Relaxed structures: Co3NiGe4

Biaxial strain was applied to Co3NiGe4 in the (0001) plane. Positive strain is tensile. Indices refer to the conventional cell of the ordered crystal (R3). On the cubic axes of the simpler crystal in which Co and Ni aren't told apart, (0001) is of the type {111}. The atoms and the rest of the lattice relaxed, so that the only stress is the imposed one.

Co3NiGe4 (R3), relaxed in PBEsol (Quantum ESPRESSO):
{"group": "R3", "cell": {"a": 6.478, "c": 7.963}, "sites": [["Co", "9b", 0.0181, 0.756, 0.6195], ["Ge", "3a", 0, 0, 0.8378], ["Ge", "9b", 0.1047, 0.394, 0.0546], ["Ni", "3a", 0, 0, 0.1399]]}

Co3NiGe4 (R3), -1.6% biaxial strain in the (0001) plane, relaxed in PBEsol (Quantum ESPRESSO):
{"group": "R3", "cell": {"a": 6.374, "c": 8.071}, "sites": [["Co", "9b", 0.0202, 0.7586, 0.6182], ["Ge", "3a", 0, 0, 0.8391], ["Ge", "9b", 0.1044, 0.3938, 0.0547], ["Ni", "3a", 0, 0, 0.1423]]}

Co3NiGe4 (R3), -0.8% biaxial strain in the (0001) plane, relaxed in PBEsol (Quantum ESPRESSO):
{"group": "R3", "cell": {"a": 6.426, "c": 8.014}, "sites": [["Co", "9b", 0.0192, 0.7573, 0.6189], ["Ge", "3a", 0, 0, 0.8385], ["Ge", "9b", 0.1045, 0.3939, 0.0546], ["Ni", "3a", 0, 0, 0.141]]}

Co3NiGe4 (R3), +0.8% biaxial strain in the (0001) plane, relaxed in PBEsol (Quantum ESPRESSO):
{"group": "R3", "cell": {"a": 6.53, "c": 7.914}, "sites": [["Co", "9b", 0.088, 0.6835, 0.0466], ["Ge", "3a", 0, 0, 0.163], ["Ge", "9b", 0.0443, 0.2727, 0.6121], ["Ni", "3a", 0, 0, 0.8612]]}

Co3NiGe4 (R3), +1.6% biaxial strain in the (0001) plane, relaxed in PBEsol (Quantum ESPRESSO):
{"group": "R3", "cell": {"a": 6.582, "c": 7.87}, "sites": [["Co", "9b", 0.0864, 0.682, 0.046], ["Ge", "3a", 0, 0, 0.1639], ["Ge", "9b", 0.0445, 0.2727, 0.612], ["Ni", "3a", 0, 0, 0.8621]]}

Co3NiGe4 (R3), +1.6% biaxial strain in the (0001) plane, other dimensions held, relaxed in PBEsol (Quantum ESPRESSO):
{"group": "R3", "cell": {"a": 6.582, "c": 7.963}, "sites": [["Co", "9b", 0.0864, 0.6803, 0.0457], ["Ge", "3a", 0, 0, 0.1638], ["Ge", "9b", 0.0451, 0.2729, 0.6119], ["Ni", "3a", 0, 0, 0.8634]]}
